Relaxed structures: MgGeN2

Biaxial strain was applied to MgGeN2 in the (0001) plane. Positive strain is tensile. Indices refer to the conventional cell of the ordered crystal (R-3m). The atoms and the rest of the lattice relaxed, so that the only stress is the imposed one.

MgGeN2 (R-3m), relaxed in PW91 (VASP):
{"group": "R-3m", "cell": {"a": 2.993, "c": 15.031}, "sites": [["Ge", "3a", 0, 0, 0], ["Mg", "3b", 0, 0, 0.5], ["N", "6c", 0, 0, 0.2586]]}

MgGeN2 (R-3m), -1.5% biaxial strain in the (0001) plane, relaxed in PBEsol (Quantum ESPRESSO):
{"group": "R-3m", "cell": {"a": 2.921, "c": 14.982}, "sites": [["Ge", "3a", 0, 0, 0], ["Mg", "3b", 0, 0, 0.5], ["N", "6c", 0, 0, 0.2589]]}

MgGeN2 (R-3m), -1.5% biaxial strain in the (0001) plane, relaxed in PW91 (VASP):
{"group": "R-3m", "cell": {"a": 2.948, "c": 15.082}, "sites": [["Ge", "3a", 0, 0, 0], ["Mg", "3b", 0, 0, 0.5], ["N", "6c", 0, 0, 0.2586]]}

MgGeN2 (R-3m), +1.5% biaxial strain in the (0001) plane, relaxed in PBEsol (Quantum ESPRESSO):
{"group": "R-3m", "cell": {"a": 3.01, "c": 14.871}, "sites": [["Ge", "3a", 0, 0, 0], ["Mg", "3b", 0, 0, 0.5], ["N", "6c", 0, 0, 0.259]]}

MgGeN2 (R-3m), +1.5% biaxial strain in the (0001) plane, relaxed in PW91 (VASP):
{"group": "R-3m", "cell": {"a": 3.038, "c": 14.981}, "sites": [["Ge", "3a", 0, 0, 0], ["Mg", "3b", 0, 0, 0.5], ["N", "6c", 0, 0, 0.2587]]}

MgGeN2 (R-3m), +3% biaxial strain in the (0001) plane, relaxed in PBEsol (Quantum ESPRESSO):
{"group": "R-3m", "cell": {"a": 3.054, "c": 14.814}, "sites": [["Ge", "3a", 0, 0, 0], ["Mg", "3b", 0, 0, 0.5], ["N", "6c", 0, 0, 0.2591]]}

MgGeN2 (R-3m), +3% biaxial strain in the (0001) plane, relaxed in PW91 (VASP):
{"group": "R-3m", "cell": {"a": 3.083, "c": 14.93}, "sites": [["Ge", "3a", 0, 0, 0], ["Mg", "3b", 0, 0, 0.5], ["N", "6c", 0, 0, 0.2587]]}

MgGeN2 (R-3m), +3% biaxial strain in the (0001) plane, other dimensions held, relaxed in PBEsol (Quantum ESPRESSO):
{"group": "R-3m", "cell": {"a": 3.054, "c": 14.926}, "sites": [["Ge", "3a", 0, 0, 0], ["Mg", "3b", 0, 0, 0.5], ["N", "6c", 0, 0, 0.2593]]}

MgGeN2 (R-3m), +3% biaxial strain in the (0001) plane, other dimensions held, relaxed in PW91 (VASP):
{"group": "R-3m", "cell": {"a": 3.083, "c": 15.031}, "sites": [["Ge", "3a", 0, 0, 0], ["Mg", "3b", 0, 0, 0.5], ["N", "6c", 0, 0, 0.2589]]}
